Relaxed structures: KYS2

Films of KYS2 with (11-20) faces were cut to different thicknesses. Each has the bulk's composition, and bare surfaces. The in-plane lattice was held at the bulk's, and all atoms relaxed.

The (11-20) surface of KYS2 (R-3m), 10.1 Å film, relaxed in PBE:
20
Lattice="7.7241 0 0 -2.1263 6.6896 0 0 0 21.1052" pbc="T T F"
K 3.862 0 6.274
S 0.929 1.7 6.466
S 4.669 4.989 6.466
Y -1.063 3.345 6.842
Y 0 0 8.401
K 2.799 3.345 8.443
S 5.54 1.73 8.55
S 0.058 4.96 8.55
K 3.862 0 10.553
S 1.015 1.558 10.553
Y -1.063 3.345 10.553
S 4.582 5.131 10.553
S 5.54 1.73 12.555
S 0.058 4.96 12.555
Y 0 0 12.705
K 2.799 3.345 12.662
Y -1.063 3.345 14.263
S 0.929 1.7 14.64
S 4.669 4.989 14.64
K 3.862 0 14.831
